Crystal record: Ga3Al3NSb5 (P3m1)

Ga3Al3NSb5 was built from Ga3Al3PSb5 (P3m1; itself made from AlSb by substitution) by replacing P by N.

How was it computed?
Structure relaxed by LDA in the program VASP. Relaxed separately: the machine-learned potential PET-OMAD-S.

Computing times, on virtual CPUs of a shared server
Method | k-points | One run
LDA (VASP) | 8×8×2 | 3.7 min on 1 CPU
HSEsol (VASP) | 5×5×1 | 7.4 min on 6 CPUs
PET-OMAD-S | n/a | under 1 s on 1 CPU
One run is the wall time to compute the 12-atom cell from scratch, at fixed geometry with those k-points, plus any analysis of its bands, orbitals and charges, which differs between methods.

A machine-learned potential finds that this structure, once disturbed, distorts and gains at least 103 meV per atom. The density of states is a broadened average over interpolated bands, and can be 20% or more from the value at the Fermi level itself.

Where are the atoms?
The crystal is trigonal, P3m1 (No. 156), with a = 4.162 Å, c = 20.335 Å. Its sites are Al 1c (2/3, 1/3, 0.1607), 1b (1/3, 2/3, 0.3396), 1b (1/3, 2/3, 0.8016); N 1b (1/3, 2/3, 0.7112); Ga 1a (0, 0, 0.9829), 1a (0, 0, 0.5167), 1c (2/3, 1/3, 0.6913); Sb 1c (2/3, 1/3, 0.0307), 1b (1/3, 2/3, 0.2095), 1a (0, 0, 0.3879), 1c (2/3, 1/3, 0.5620), 1a (0, 0, 0.8558).

What is known of its stability?
At 0 K, PET-OMAD-S finds it unstable, with imaginary vibration at the zone centre (down to 100i cm⁻¹).

What does the calculation predict?
Property | LDA | PET-OMAD-S
Formation energy (eV/atom) | −0.007 | 0.013
Volume per atom (Å³) | 25.43 | 25.77
Density of states within 0.4 eV of E_F (states/eV per atom) | 0.16 | n/a

It has no band gap in LDA.